Relaxed structures: Co2AlGe

In Co2AlGe, one Al atom in 8 was replaced by Si or Ga. All runs used one cell of 32 atoms, in which the atoms and the lattice relaxed.

Co2AlGe (Fm-3m), spin-polarized, relaxed in r2SCAN+rVV10:
{"group": "Fm-3m", "cell": {"a": 5.674}, "sites": [["Al", "4a", 0, 0, 0], ["Co", "8c", 0.25, 0.25, 0.25], ["Ge", "4b", 0, 0, 0.5]]}

Si substituting for Al in Co2AlGe (Fm-3m), 1 in 8, spin-polarized, relaxed in r2SCAN:
{"group": "Fm-3m", "cell": {"a": 11.365}, "sites": [["Al", "4b", 0, 0, 0.5], ["Al", "24d", 0, 0.25, 0.25], ["Co", "32f", 0.1215, 0.1215, 0.1215], ["Co", "32f", 0.1255, 0.1255, 0.3745], ["Ge", "8c", 0.25, 0.25, 0.25], ["Ge", "24e", 0, 0, 0.2528], ["Si", "4a", 0, 0, 0]]}

Si substituting for Al in Co2AlGe (Fm-3m), 1 in 8, spin-polarized, relaxed in PBEsol:
{"group": "Fm-3m", "cell": {"a": 11.339}, "sites": [["Al", "4b", 0, 0, 0.5], ["Al", "24d", 0, 0.25, 0.25], ["Co", "32f", 0.1214, 0.1214, 0.1214], ["Co", "32f", 0.1256, 0.1256, 0.3744], ["Ge", "8c", 0.25, 0.25, 0.25], ["Ge", "24e", 0, 0, 0.2529], ["Si", "4a", 0, 0, 0]]}

Si substituting for Al in Co2AlGe (Fm-3m), 1 in 8, spin-polarized, relaxed in r2SCAN+rVV10:
{"group": "Fm-3m", "cell": {"a": 11.335}, "sites": [["Al", "4b", 0, 0, 0.5], ["Al", "24d", 0, 0.25, 0.25], ["Co", "32f", 0.1215, 0.1215, 0.1215], ["Co", "32f", 0.1255, 0.1255, 0.3745], ["Ge", "8c", 0.25, 0.25, 0.25], ["Ge", "24e", 0, 0, 0.2527], ["Si", "4a", 0, 0, 0]]}

Ga substituting for Al in Co2AlGe (Fm-3m), 1 in 8, spin-polarized, relaxed in r2SCAN:
{"group": "Fm-3m", "cell": {"a": 11.385}, "sites": [["Al", "4b", 0, 0, 0.5], ["Al", "24d", 0, 0.25, 0.25], ["Co", "32f", 0.1248, 0.1248, 0.1248], ["Co", "32f", 0.1251, 0.1251, 0.3749], ["Ga", "4a", 0, 0, 0], ["Ge", "8c", 0.25, 0.25, 0.25], ["Ge", "24e", 0, 0, 0.2516]]}

Ga substituting for Al in Co2AlGe (Fm-3m), 1 in 8, spin-polarized, relaxed in PBEsol:
{"group": "Fm-3m", "cell": {"a": 11.354}, "sites": [["Al", "4b", 0, 0, 0.5], ["Al", "24d", 0, 0.25, 0.25], ["Co", "32f", 0.1248, 0.1248, 0.1248], ["Co", "32f", 0.1251, 0.1251, 0.3749], ["Ga", "4a", 0, 0, 0], ["Ge", "8c", 0.25, 0.25, 0.25], ["Ge", "24e", 0, 0, 0.2516]]}

Ga substituting for Al in Co2AlGe (Fm-3m), 1 in 8, spin-polarized, relaxed in r2SCAN+rVV10:
{"group": "Fm-3m", "cell": {"a": 11.356}, "sites": [["Al", "4b", 0, 0, 0.5], ["Al", "24d", 0, 0.25, 0.25], ["Co", "32f", 0.1248, 0.1248, 0.1248], ["Co", "32f", 0.1251, 0.1251, 0.3749], ["Ga", "4a", 0, 0, 0], ["Ge", "8c", 0.25, 0.25, 0.25], ["Ge", "24e", 0, 0, 0.2516]]}
